Relaxed structures from a DFT study of Sn on Ge's site in GeTe (R3m)

They can include metastable forms and reference structures, such as a clean host or a free molecule. Learned potentials proposed many of the starting structures, and made any amorphous part.

A periodic cell (Ge24SnTe25), relaxed in r2SCAN+rVV10:
50
Lattice="0 0 -10.8076 10.4285 6.0209 -3.6025 0 -12.0418 -3.6025" pbc="T T T"
Ge 8.322 -4.825 -14.463
Ge 10.408 -1.199 -14.452
Te 2.111 -6.003 -12.954
Te 6.272 -6.009 -12.953
Te 4.181 -2.396 -12.966
Te 8.359 -2.395 -12.95
Te 0.023 -9.549 -12.877
Te 6.272 1.209 -12.948
Te 8.291 4.781 -12.885
Ge 4.155 -7.24 -10.868
Ge 8.32 -7.234 -10.89
Ge 6.209 -3.609 -10.897
Ge 10.406 -3.618 -10.888
Ge 8.332 -0.014 -10.865
Ge 6.234 3.594 -10.863
Ge 10.412 3.593 -10.86
Ge 2.075 -3.63 -10.849
Ge 4.168 -0.021 -10.839
Te 4.192 -4.816 -9.357
Te 8.322 -4.785 -9.408
Te 2.108 -8.413 -9.349
Te 0.02 -4.79 -9.333
Te 2.175 -1.236 -9.275
Te 6.29 -1.196 -9.347
Te 4.181 2.408 -9.338
Te 8.363 2.411 -9.346
Ge 2.065 -6.035 -7.265
Ge 4.171 -2.436 -7.252
Ge 2.077 1.198 -7.258
Ge 6.243 1.19 -7.262
Ge 10.409 1.162 -7.295
Ge 6.229 -6.046 -7.239
Ge 8.326 -2.421 -7.245
Te 0.023 -7.226 -5.757
Te 0.023 0.008 -5.751
Te 8.363 0.008 -5.755
Te 6.286 3.627 -5.753
Te 4.184 -7.22 -5.745
Te 2.111 -3.609 -5.748
Te 6.297 -3.616 -5.726
Te 4.202 0.001 -5.747
Ge 4.152 -4.828 -3.667
Ge 2.065 -1.216 -3.684
Ge 6.231 -1.219 -3.662
Ge 4.18 2.409 -3.691
Sn 10.424 6.016 -3.72
Ge 2.069 -8.431 -3.634
Ge 8.31 2.391 -3.641
Te 0.016 -2.443 -2.204
Te 2.144 1.235 -2.187

A periodic cell (Ge24SnTe25, charge -2), relaxed in r2SCAN+rVV10:
50
Lattice="0 0 -10.8076 10.4285 6.0209 -3.6025 0 -12.0418 -3.6025" pbc="T T T"
Ge 8.369 -4.821 -14.491
Ge 10.42 -1.221 -14.453
Te 2.099 -6.025 -12.938
Te 6.258 -6.039 -12.913
Te 4.163 -2.392 -12.947
Te 8.348 -2.405 -12.926
Te 6.237 1.2 -12.883
Te 10.425 1.231 -12.916
Te 0.007 -9.579 -12.833
Te 8.225 4.737 -12.802
Ge 4.183 -7.255 -10.891
Ge 6.213 -3.625 -10.905
Ge 10.417 -3.644 -10.92
Ge 4.185 0.04 -10.913
Ge 8.318 0.013 -10.857
Ge 6.224 3.581 -10.935
Ge 2.063 -3.616 -10.849
Te 8.291 -4.815 -9.355
Te 2.087 -8.45 -9.298
Te 4.179 -4.828 -9.332
Te 6.261 -1.196 -9.322
Te 8.327 2.409 -9.294
Te 10.393 5.989 -9.258
Te 2.134 -1.237 -9.219
Te 4.092 2.352 -9.222
Ge 2.089 1.2 -7.355
Ge 8.37 4.829 -7.367
Ge 2.065 -6.057 -7.273
Ge 6.268 -6.073 -7.292
Ge 0.022 -2.39 -7.297
Ge 4.16 -2.408 -7.26
Ge 6.253 1.218 -7.299
Ge 10.404 1.184 -7.312
Ge 8.321 -2.433 -7.242
Te 0.013 -7.243 -5.739
Te 4.166 -7.246 -5.689
Te 2.092 -3.615 -5.718
Te 6.286 -3.635 -5.711
Te 4.153 -0.004 -5.692
Te 8.345 0.007 -5.727
Te 6.26 3.607 -5.686
Te 10.398 3.56 -5.746
Ge 2.124 -8.452 -3.693
Ge 4.163 -4.845 -3.656
Ge 2.058 -1.203 -3.732
Ge 6.222 -1.196 -3.68
Ge 4.236 2.433 -3.743
Ge 8.313 2.434 -3.711
Sn 10.422 6.007 -3.746
Te 2.126 1.218 -2.136

A periodic cell (Ge24SnTe25, charge -1, atomic moments summing to 0.5 μB), relaxed in r2SCAN+rVV10:
50
Lattice="0 0 -10.8076 10.4285 6.0209 -3.6025 0 -12.0418 -3.6025" pbc="T T T"
Ge 8.335 -4.834 -14.468
Ge 10.412 -1.207 -14.454
Te 2.11 -6.01 -12.95
Te 4.174 -2.396 -12.957
Te 0.02 -9.564 -12.863
Te 6.269 -6.026 -12.945
Te 8.356 -2.398 -12.943
Te 6.252 1.195 -12.901
Te 8.271 4.752 -12.847
Ge 4.168 -7.253 -10.869
Ge 2.069 -3.62 -10.857
Ge 6.208 -3.613 -10.9
Ge 10.415 -3.638 -10.899
Ge 4.185 0.007 -10.901
Ge 8.323 0.001 -10.87
Ge 6.238 3.579 -10.898
Te 8.316 -4.801 -9.396
Te 2.107 -8.431 -9.333
Te 0.007 -4.794 -9.323
Te 4.188 -4.821 -9.349
Te 6.273 -1.198 -9.329
Te 4.153 2.38 -9.29
Te 8.347 2.404 -9.317
Te 2.154 -1.241 -9.238
Ge 6.243 -6.069 -7.253
Ge 2.058 -6.042 -7.27
Ge 0.012 -2.414 -7.294
Ge 4.166 -2.422 -7.266
Ge 2.102 1.194 -7.316
Ge 6.256 1.2 -7.291
Ge 10.413 1.175 -7.315
Ge 8.367 4.814 -7.344
Ge 8.316 -2.422 -7.248
Te 0.019 -7.234 -5.752
Te 10.419 3.56 -5.768
Te 4.179 -7.236 -5.728
Te 2.099 -3.615 -5.726
Te 6.292 -3.623 -5.723
Te 0.004 -0.014 -5.709
Te 4.181 -0.009 -5.716
Te 8.354 0.006 -5.738
Te 6.286 3.614 -5.723
Ge 2.086 -8.448 -3.653
Ge 4.154 -4.832 -3.667
Ge 2.066 -1.214 -3.722
Ge 6.233 -1.203 -3.68
Ge 4.223 2.411 -3.727
Ge 8.318 2.408 -3.696
Te 2.145 1.222 -2.168
Sn 0.005 -0.018 -0.134

A periodic cell (Ge49SnTe50), relaxed in r2SCAN+rVV10:
100
Lattice="10.4285 -6.0209 -7.205 0 12.0418 -7.205 10.4285 6.0209 7.205" pbc="T T T"
Ge 10.431 3.551 -10.836
Ge 8.338 7.165 -10.831
Ge 12.523 7.164 -10.834
Te 10.426 -1.146 -9.357
Te 8.341 2.461 -9.363
Te 12.508 2.463 -9.362
Te 6.248 6.071 -9.356
Te 10.426 6.071 -9.362
Te 14.6 6.072 -9.356
Te 4.164 9.685 -9.362
Te 8.339 9.689 -9.356
Te 12.511 9.685 -9.356
Te 16.683 9.685 -9.36
Ge 10.43 1.162 -7.231
Ge 8.35 4.764 -7.236
Ge 12.511 4.763 -7.236
Ge 6.267 8.366 -7.229
Ge 10.431 8.362 -7.236
Ge 14.592 8.366 -7.228
Ge 4.204 11.979 -7.221
Ge 8.352 11.976 -7.234
Ge 12.509 11.976 -7.238
Ge 16.658 11.979 -7.221
Te 8.336 0.074 -5.751
Te 12.517 0.074 -5.751
Te 6.261 3.67 -5.758
Te 10.426 3.669 -5.758
Te 14.59 3.669 -5.757
Te 4.179 7.267 -5.751
Te 8.344 7.271 -5.757
Te 12.506 7.269 -5.755
Te 16.67 7.267 -5.751
Te 10.427 10.876 -5.759
Te 10.426 -3.464 -5.701
Te 2.171 10.855 -5.711
Te 6.272 10.881 -5.748
Te 14.578 10.883 -5.75
Te 18.681 10.855 -5.712
Ge 4.212 2.377 -3.652
Ge 16.651 2.375 -3.652
Ge 10.43 13.147 -3.658
Ge 6.259 -1.258 -3.624
Ge 14.6 -1.261 -3.624
Ge 10.432 -1.246 -3.611
Ge 8.352 2.362 -3.615
Ge 12.509 2.362 -3.614
Ge 2.088 5.968 -3.624
Ge 6.267 5.975 -3.614
Ge 10.43 5.973 -3.613
Ge 14.598 5.974 -3.614
Ge 18.773 5.966 -3.626
Ge 4.181 9.57 -3.621
Ge 8.342 9.57 -3.616
Ge 12.52 9.57 -3.617
Ge 16.681 9.571 -3.623
Ge 6.262 13.185 -3.627
Ge 14.599 13.185 -3.628
Te 2.118 1.286 -2.195
Te 6.26 1.269 -2.158
Te 14.591 1.269 -2.159
Te 18.73 1.285 -2.192
Te 4.175 4.878 -2.154
Te 16.677 4.876 -2.152
Te 8.34 12.085 -2.158
Te 12.511 12.085 -2.158
Te 10.424 15.662 -2.21
Te 10.424 1.272 -2.131
Te 8.34 4.873 -2.143
Te 12.512 4.876 -2.144
Te 6.261 8.476 -2.14
Te 10.426 8.482 -2.144
Te 14.59 8.476 -2.141
Ge 2.097 3.591 -0.01
Ge 6.256 3.558 -0.025
Ge 10.431 3.555 -0.021
Ge 14.604 3.557 -0.026
Ge 18.765 3.591 -0.009
Ge 4.172 7.178 -0.031
Ge 8.344 7.171 -0.021
Ge 12.517 7.173 -0.023
Ge 16.687 7.178 -0.031
Ge 6.255 10.78 -0.024
Ge 10.43 10.783 -0.023
Ge 14.603 10.779 -0.025
Ge 8.323 14.386 -0.015
Ge 12.538 14.387 -0.013
Te 10.425 13.303 1.45
Te 4.173 2.464 1.455
Te 8.336 2.458 1.451
Te 12.514 2.457 1.452
Te 16.678 2.464 1.456
Te 6.245 6.078 1.452
Te 10.428 6.081 1.458
Te 14.603 6.079 1.45
Te 8.339 9.691 1.451
Te 12.512 9.689 1.452
Ge 8.334 4.756 3.553
Ge 12.526 4.756 3.553
Ge 10.429 8.388 3.561
Sn 10.428 5.997 7.096

A periodic cell (Ge49SnTe50, charge -1, atomic moments summing to 0.4 μB), relaxed in r2SCAN+rVV10:
100
Lattice="10.4285 -6.0209 -7.205 0 12.0418 -7.205 10.4285 6.0209 7.205" pbc="T T T"
Ge 10.424 3.552 -10.852
Ge 8.333 7.172 -10.854
Ge 12.515 7.172 -10.851
Te 10.433 -1.151 -9.363
Te 8.348 2.457 -9.363
Te 12.519 2.462 -9.367
Te 6.262 6.07 -9.356
Te 10.431 6.071 -9.368
Te 14.607 6.072 -9.359
Te 4.173 9.683 -9.359
Te 8.349 9.688 -9.355
Te 12.52 9.688 -9.358
Te 16.695 9.684 -9.364
Ge 8.344 4.768 -7.254
Ge 12.502 4.769 -7.253
Ge 10.425 8.362 -7.255
Ge 8.35 11.979 -7.252
Ge 12.503 11.983 -7.252
Ge 10.422 1.163 -7.248
Ge 6.264 8.369 -7.245
Ge 14.588 8.368 -7.245
Ge 4.202 11.973 -7.23
Ge 16.652 11.978 -7.236
Te 8.343 0.069 -5.75
Te 12.524 0.07 -5.758
Te 6.273 3.667 -5.759
Te 10.434 3.669 -5.758
Te 14.596 3.669 -5.763
Te 8.355 7.268 -5.755
Te 12.519 7.269 -5.756
Te 16.679 7.265 -5.75
Te 10.437 10.87 -5.761
Te 14.585 10.878 -5.75
Te 10.432 -3.468 -5.712
Te 4.192 7.265 -5.748
Te 2.188 10.855 -5.714
Te 6.286 10.878 -5.749
Te 18.692 10.857 -5.719
Ge 4.208 2.375 -3.67
Ge 16.642 2.376 -3.67
Ge 10.431 13.143 -3.674
Ge 6.252 -1.263 -3.64
Ge 14.598 -1.257 -3.641
Ge 10.421 -1.242 -3.632
Ge 8.343 2.368 -3.63
Ge 12.501 2.366 -3.629
Ge 2.084 5.969 -3.638
Ge 6.262 5.971 -3.631
Ge 10.425 5.974 -3.628
Ge 14.586 5.975 -3.629
Ge 18.767 5.966 -3.643
Ge 4.181 9.571 -3.639
Ge 8.345 9.569 -3.633
Ge 12.514 9.575 -3.629
Ge 16.675 9.578 -3.641
Ge 6.26 13.185 -3.641
Ge 14.597 13.189 -3.644
Te 2.13 1.279 -2.193
Te 6.266 1.258 -2.156
Te 14.596 1.266 -2.162
Te 18.739 1.283 -2.198
Te 4.183 4.871 -2.153
Te 16.687 4.871 -2.154
Te 8.353 12.083 -2.16
Te 12.526 12.087 -2.152
Te 10.437 15.654 -2.213
Te 10.433 1.27 -2.133
Te 8.353 4.871 -2.143
Te 12.518 4.871 -2.141
Te 6.281 8.469 -2.143
Te 10.438 8.479 -2.139
Te 14.598 8.474 -2.141
Ge 2.092 3.588 -0.022
Ge 6.257 3.558 -0.038
Ge 10.423 3.557 -0.041
Ge 14.595 3.559 -0.04
Ge 18.759 3.594 -0.026
Ge 4.171 7.181 -0.047
Ge 8.343 7.174 -0.038
Ge 12.511 7.176 -0.038
Ge 16.677 7.179 -0.046
Ge 6.253 10.78 -0.039
Ge 10.428 10.783 -0.041
Ge 14.599 10.779 -0.041
Ge 8.322 14.387 -0.023
Ge 12.538 14.391 -0.025
Te 16.686 2.462 1.449
Te 6.257 6.079 1.444
Te 8.351 9.685 1.449
Te 12.521 9.687 1.45
Te 10.437 13.299 1.447
Te 4.184 2.461 1.452
Te 8.35 2.453 1.453
Te 12.52 2.458 1.455
Te 10.438 6.075 1.455
Te 14.613 6.073 1.452
Ge 8.334 4.758 3.537
Ge 12.523 4.759 3.535
Ge 10.431 8.385 3.548
Sn 10.433 5.99 7.076

A periodic cell (Ge49SnTe50), relaxed in r2SCAN+rVV10:
100
Lattice="10.4285 -6.0209 -7.205 0 12.0418 -7.205 10.4285 6.0209 7.205" pbc="T T T"
Ge 10.428 3.606 -10.832
Ge 8.341 7.226 -10.829
Ge 12.514 7.226 -10.829
Te 10.428 -1.205 -9.364
Te 8.342 2.408 -9.361
Te 12.515 2.406 -9.361
Te 6.256 6.022 -9.361
Te 10.427 6.021 -9.369
Te 14.6 6.022 -9.362
Te 4.174 9.631 -9.365
Te 8.342 9.635 -9.363
Te 12.515 9.637 -9.362
Te 16.683 9.631 -9.365
Ge 8.337 -2.377 -7.21
Ge 12.52 -2.377 -7.211
Ge 10.427 1.214 -7.219
Ge 8.346 4.819 -7.225
Ge 12.509 4.819 -7.226
Ge 2.106 8.414 -7.208
Ge 6.263 8.425 -7.22
Ge 10.427 8.418 -7.231
Ge 14.589 8.423 -7.219
Ge 18.748 8.414 -7.209
Ge 4.198 12.034 -7.21
Ge 16.656 12.034 -7.21
Te 8.337 0.02 -5.759
Te 12.519 0.02 -5.759
Te 6.262 3.614 -5.77
Te 10.429 3.615 -5.765
Te 14.594 3.613 -5.77
Te 4.186 7.211 -5.755
Te 8.348 7.218 -5.766
Te 12.507 7.218 -5.764
Te 16.669 7.212 -5.754
Te 6.275 10.829 -5.757
Te 10.429 10.824 -5.771
Te 14.581 10.828 -5.757
Te 10.429 -3.52 -5.715
Te 2.168 10.792 -5.715
Te 18.688 10.792 -5.713
Ge 4.208 2.427 -3.654
Ge 16.648 2.429 -3.655
Ge 10.428 13.204 -3.653
Ge 6.258 -1.204 -3.624
Ge 10.427 -1.19 -3.615
Ge 14.599 -1.204 -3.625
Ge 8.349 2.417 -3.614
Ge 12.505 2.419 -3.613
Ge 2.086 6.018 -3.622
Ge 6.266 6.025 -3.614
Ge 10.427 6.023 -3.611
Ge 14.589 6.024 -3.613
Ge 18.77 6.02 -3.621
Ge 4.177 9.63 -3.614
Ge 8.343 9.628 -3.613
Ge 12.511 9.627 -3.612
Ge 16.678 9.63 -3.614
Ge 6.255 13.246 -3.622
Ge 14.599 13.245 -3.623
Te 2.123 1.223 -2.204
Te 6.264 1.212 -2.158
Te 14.592 1.212 -2.159
Te 18.733 1.224 -2.205
Te 4.178 4.819 -2.162
Te 16.679 4.82 -2.161
Te 8.341 12.034 -2.161
Te 12.515 12.033 -2.161
Te 10.427 15.611 -2.204
Te 10.428 1.223 -2.138
Te 8.345 4.823 -2.143
Te 12.511 4.824 -2.143
Te 6.27 8.422 -2.138
Te 10.428 8.428 -2.141
Te 14.586 8.423 -2.139
Ge 8.348 -0.008 -0.02
Ge 12.508 -0.006 -0.019
Ge 6.255 3.615 -0.012
Ge 10.428 3.614 -0.014
Ge 14.6 3.615 -0.013
Ge 4.174 7.232 -0.017
Ge 8.343 7.228 -0.011
Ge 12.515 7.228 -0.012
Ge 16.681 7.233 -0.017
Ge 6.25 10.836 -0.018
Ge 10.428 10.839 -0.014
Ge 14.605 10.836 -0.018
Te 4.171 2.406 1.446
Te 8.343 2.403 1.441
Te 12.513 2.404 1.441
Te 16.686 2.408 1.446
Te 6.256 6.021 1.441
Te 10.43 6.021 1.443
Te 14.603 6.022 1.442
Te 8.34 9.637 1.442
Te 12.517 9.637 1.441
Te 10.428 13.246 1.448
Ge 8.33 4.808 3.559
Ge 12.524 4.807 3.56
Ge 10.428 8.439 3.557
Sn 10.428 6.022 7.098

A periodic cell (Ge24SnTe25), relaxed in HSE06:
50
Lattice="0 0 -10.8076 10.4285 6.0209 -3.6025 0 -12.0418 -3.6025" pbc="T T T"
Ge 8.318 -4.824 -14.456
Ge 10.408 -1.199 -14.45
Te 2.111 -6.001 -12.958
Te 6.269 -6.012 -12.956
Te 4.181 -2.396 -12.968
Te 8.362 -2.394 -12.955
Te 6.269 1.206 -12.954
Te 0.024 -9.552 -12.883
Te 8.287 4.781 -12.891
Ge 4.156 -7.237 -10.862
Ge 8.323 -7.235 -10.885
Ge 6.208 -3.61 -10.894
Ge 10.408 -3.619 -10.886
Ge 8.333 -0.015 -10.861
Ge 6.232 3.595 -10.859
Ge 10.413 3.593 -10.854
Ge 2.075 -3.628 -10.844
Ge 4.168 -0.019 -10.837
Te 2.107 -8.412 -9.356
Te 4.189 -4.813 -9.36
Te 8.322 -4.783 -9.413
Te 6.289 -1.197 -9.356
Te 8.36 2.41 -9.354
Te 0.02 -4.791 -9.337
Te 2.177 -1.235 -9.281
Te 4.181 2.406 -9.342
Ge 2.064 -6.036 -7.259
Ge 2.079 1.196 -7.251
Ge 6.244 1.19 -7.258
Ge 10.406 1.158 -7.29
Ge 6.226 -6.045 -7.235
Ge 4.171 -2.432 -7.246
Ge 8.326 -2.415 -7.239
Te 0.022 -7.229 -5.761
Te 2.112 -3.611 -5.752
Te 0.022 0.009 -5.755
Te 4.203 0.002 -5.75
Te 8.359 0.01 -5.755
Te 6.287 3.625 -5.758
Te 4.183 -7.22 -5.748
Te 6.295 -3.615 -5.734
Ge 4.154 -4.825 -3.659
Ge 2.068 -1.217 -3.68
Ge 6.233 -1.221 -3.656
Ge 4.182 2.412 -3.687
Sn 10.427 6.014 -3.718
Ge 2.073 -8.43 -3.626
Ge 8.31 2.389 -3.634
Te 0.02 -2.448 -2.21
Te 2.144 1.234 -2.195

A periodic cell (Ge24SnTe25, charge -1, net moment 1 μB), relaxed in HSE06:
50
Lattice="0 0 -10.8076 10.4285 6.0209 -3.6025 0 -12.0418 -3.6025" pbc="T T T"
Ge 8.336 -4.838 -14.459
Ge 10.415 -1.21 -14.449
Te 2.11 -6.009 -12.956
Te 6.271 -6.028 -12.956
Te 4.174 -2.395 -12.965
Te 8.359 -2.402 -12.952
Te 0.022 -9.557 -12.878
Te 6.248 1.19 -12.905
Te 8.263 4.75 -12.863
Ge 4.171 -7.253 -10.855
Ge 6.212 -3.617 -10.891
Ge 10.418 -3.64 -10.891
Ge 4.191 0.016 -10.901
Ge 8.322 -0.001 -10.86
Ge 6.241 3.575 -10.891
Ge 2.069 -3.618 -10.839
Te 4.189 -4.819 -9.356
Te 8.326 -4.807 -9.403
Te 2.108 -8.432 -9.349
Te 0.004 -4.794 -9.335
Te 6.27 -1.199 -9.345
Te 4.145 2.377 -9.292
Te 8.348 2.405 -9.331
Te 10.427 6.003 -9.313
Te 2.158 -1.242 -9.245
Ge 2.058 -6.042 -7.262
Ge 0.018 -2.407 -7.292
Ge 4.162 -2.415 -7.255
Ge 2.102 1.187 -7.31
Ge 6.255 1.206 -7.282
Ge 10.412 1.177 -7.3
Ge 8.373 4.808 -7.34
Ge 6.241 -6.067 -7.242
Ge 8.319 -2.415 -7.24
Te 0.016 -7.233 -5.761
Te 10.419 3.566 -5.767
Te 4.179 -7.235 -5.739
Te 2.096 -3.614 -5.736
Te 6.29 -3.619 -5.734
Te 4.177 -0.007 -5.724
Te 8.351 0.008 -5.747
Te 6.283 3.611 -5.727
Ge 4.156 -4.827 -3.656
Ge 2.069 -1.213 -3.716
Ge 6.234 -1.203 -3.665
Ge 4.225 2.409 -3.714
Ge 8.316 2.409 -3.691
Ge 2.09 -8.446 -3.638
Te 2.135 1.214 -2.175
Sn 0.007 -0.021 -0.134

A periodic cell (Ge24SnTe25, charge -2), relaxed in HSE06:
50
Lattice="0 0 -10.8076 10.4285 6.0209 -3.6025 0 -12.0418 -3.6025" pbc="T T T"
Ge 8.377 -4.83 -14.472
Te 2.104 -6.013 -12.958
Te 4.166 -2.392 -12.967
Te 8.352 -2.409 -12.95
Te 0.006 -9.573 -12.852
Te 6.258 -6.045 -12.939
Te 6.221 1.195 -12.886
Te 10.425 1.23 -12.94
Te 8.2 4.721 -12.807
Ge 4.19 -7.258 -10.861
Ge 6.217 -3.627 -10.886
Ge 4.196 0.055 -10.908
Ge 6.221 3.576 -10.924
Ge 0 -7.246 -10.836
Ge 2.064 -3.616 -10.819
Ge 8.318 0.006 -10.839
Te 4.184 -4.828 -9.355
Te 8.298 -4.824 -9.374
Te 2.084 -8.454 -9.326
Te 6.264 -1.199 -9.35
Te 8.317 2.406 -9.322
Te 2.134 -1.239 -9.23
Te 4.075 2.341 -9.215
Te 10.378 5.982 -9.249
Ge 2.097 1.197 -7.364
Ge 8.397 4.832 -7.387
Ge -0.001 -9.671 -7.299
Ge 2.065 -6.057 -7.255
Ge 6.271 -6.082 -7.27
Ge 0.033 -2.374 -7.288
Ge 6.252 1.231 -7.276
Ge 10.402 1.184 -7.285
Ge 4.154 -2.396 -7.233
Ge 8.326 -2.421 -7.222
Te 0.013 -7.24 -5.763
Te 10.391 3.562 -5.75
Te 4.158 -7.252 -5.703
Te 2.089 -3.612 -5.737
Te 6.287 -3.629 -5.738
Te 4.142 -0.003 -5.707
Te 8.341 0.014 -5.749
Te 6.253 3.599 -5.685
Sn 10.417 6.002 -3.75
Ge 2.137 -8.45 -3.667
Ge 2.059 -1.193 -3.715
Ge 6.222 -1.197 -3.652
Ge 4.254 2.44 -3.734
Ge 8.308 2.444 -3.699
Ge 4.168 -4.836 -3.637
Te 2.106 1.207 -2.139

A periodic cell (Ge24SnTe25), relaxed in DD-RSH-CAM:
50
Lattice="0 0 -10.8076 10.4285 6.0209 -3.6025 0 -12.0418 -3.6025" pbc="T T T"
Ge 8.319 -4.824 -14.467
Ge 10.409 -1.199 -14.461
Te 4.18 -2.396 -12.957
Te 0.023 -9.552 -12.872
Te 2.111 -6.001 -12.947
Te 6.268 -6.013 -12.945
Te 8.361 -2.394 -12.944
Te 6.268 1.205 -12.943
Te 8.287 4.78 -12.88
Ge 4.157 -7.236 -10.873
Ge 8.323 -7.235 -10.896
Ge 2.075 -3.628 -10.856
Ge 6.209 -3.61 -10.905
Ge 10.409 -3.618 -10.897
Ge 8.334 -0.014 -10.873
Ge 6.233 3.595 -10.87
Ge 10.414 3.594 -10.865
Ge 4.169 -0.019 -10.848
Te 8.322 -4.783 -9.402
Te 2.106 -8.412 -9.345
Te 0.019 -4.792 -9.326
Te 4.189 -4.814 -9.349
Te 2.177 -1.236 -9.27
Te 6.289 -1.198 -9.345
Te 4.18 2.405 -9.331
Te 8.359 2.41 -9.342
Ge 2.065 -6.035 -7.271
Ge 4.172 -2.431 -7.257
Ge 8.327 -2.414 -7.251
Ge 2.08 1.197 -7.263
Ge 6.245 1.19 -7.269
Ge 10.407 1.159 -7.301
Ge 6.227 -6.045 -7.246
Te 0.021 -7.229 -5.75
Te 4.182 -7.221 -5.737
Te 2.112 -3.612 -5.741
Te 6.294 -3.615 -5.723
Te 0.021 0.008 -5.744
Te 4.202 0.001 -5.739
Te 8.358 0.009 -5.744
Te 6.286 3.625 -5.747
Ge 4.154 -4.825 -3.67
Ge 2.069 -1.217 -3.691
Ge 6.234 -1.221 -3.667
Ge 4.183 2.412 -3.698
Ge 2.073 -8.429 -3.637
Ge 8.311 2.39 -3.645
Te 0.019 -2.448 -2.199
Te 2.143 1.234 -2.184
Sn -0.001 -0.006 -0.127

A periodic cell (Ge24SnTe25, charge -1, net moment 1 μB), relaxed in DD-RSH-CAM:
50
Lattice="0 0 -10.8076 10.4285 6.0209 -3.6025 0 -12.0418 -3.6025" pbc="T T T"
Ge 8.332 -4.833 -14.473
Ge 10.413 -1.207 -14.463
Te 0.02 -9.567 -12.859
Te 2.109 -6.008 -12.943
Te 6.266 -6.029 -12.937
Te 4.173 -2.395 -12.948
Te 8.358 -2.397 -12.936
Te 6.249 1.192 -12.895
Te 8.267 4.752 -12.842
Ge 4.169 -7.25 -10.874
Ge 2.069 -3.618 -10.864
Ge 6.208 -3.614 -10.907
Ge 10.418 -3.638 -10.908
Ge 4.186 0.009 -10.91
Ge 8.325 0 -10.878
Ge 6.238 3.58 -10.905
Te 8.316 -4.799 -9.39
Te 2.106 -8.429 -9.329
Te 0.006 -4.796 -9.316
Te 4.184 -4.818 -9.341
Te 6.272 -1.199 -9.327
Te 4.152 2.377 -9.282
Te 8.343 2.403 -9.313
Te 2.156 -1.241 -9.233
Ge 8.37 4.812 -7.35
Ge 6.242 -6.068 -7.26
Ge 2.058 -6.042 -7.276
Ge 0.014 -2.414 -7.299
Ge 4.167 -2.417 -7.272
Ge 8.317 -2.415 -7.254
Ge 2.105 1.192 -7.321
Ge 6.258 1.2 -7.297
Ge 10.411 1.171 -7.321
Te 10.422 3.556 -5.763
Te 0.017 -7.237 -5.745
Te 4.177 -7.236 -5.72
Te 2.1 -3.618 -5.718
Te 6.289 -3.623 -5.719
Te 0.002 -0.014 -5.702
Te 4.181 -0.009 -5.707
Te 8.349 0.007 -5.727
Te 6.285 3.612 -5.718
Ge 2.091 -8.446 -3.656
Ge 4.157 -4.829 -3.669
Ge 2.07 -1.214 -3.729
Ge 6.236 -1.204 -3.685
Ge 4.225 2.414 -3.733
Ge 8.318 2.407 -3.7
Te 2.144 1.222 -2.164
Sn 0.008 -0.019 -0.144

A periodic cell (Ge24SnTe25, charge -2), relaxed in DD-RSH-CAM:
50
Lattice="0 0 -10.8076 10.4285 6.0209 -3.6025 0 -12.0418 -3.6025" pbc="T T T"
Ge 8.366 -4.82 -14.495
Ge 10.42 -1.22 -14.463
Te 2.099 -6.023 -12.93
Te 6.254 -6.042 -12.905
Te 4.162 -2.392 -12.938
Te 8.35 -2.405 -12.919
Te 6.233 1.196 -12.877
Te 10.424 1.229 -12.91
Te 0.007 -9.582 -12.829
Te 8.221 4.736 -12.797
Ge 4.184 -7.252 -10.896
Ge 2.063 -3.614 -10.855
Ge 6.212 -3.626 -10.913
Ge 10.42 -3.644 -10.929
Ge 4.186 0.042 -10.921
Ge 8.32 0.013 -10.865
Ge 6.223 3.583 -10.942
Te 2.085 -8.449 -9.294
Te 4.176 -4.826 -9.324
Te 8.291 -4.813 -9.35
Te 6.26 -1.197 -9.32
Te 8.323 2.407 -9.29
Te 10.39 5.99 -9.251
Te 2.136 -1.237 -9.214
Te 4.091 2.349 -9.215
Ge 2.091 1.199 -7.359
Ge 8.374 4.827 -7.373
Ge 2.065 -6.057 -7.279
Ge 6.266 -6.071 -7.299
Ge 0.024 -2.39 -7.303
Ge 4.16 -2.403 -7.265
Ge 6.255 1.218 -7.305
Ge 10.402 1.18 -7.319
Ge 8.322 -2.426 -7.247
Te 0.011 -7.247 -5.732
Te 4.165 -7.247 -5.681
Te 2.094 -3.617 -5.711
Te 6.283 -3.634 -5.707
Te 4.153 -0.004 -5.684
Te 8.34 0.007 -5.716
Te 6.26 3.605 -5.68
Te 10.401 3.556 -5.741
Sn 10.425 6.006 -3.756
Ge 2.128 -8.45 -3.696
Ge 4.166 -4.842 -3.658
Ge 2.062 -1.204 -3.739
Ge 6.225 -1.198 -3.684
Ge 4.238 2.436 -3.75
Ge 8.314 2.433 -3.715
Te 2.124 1.218 -2.133
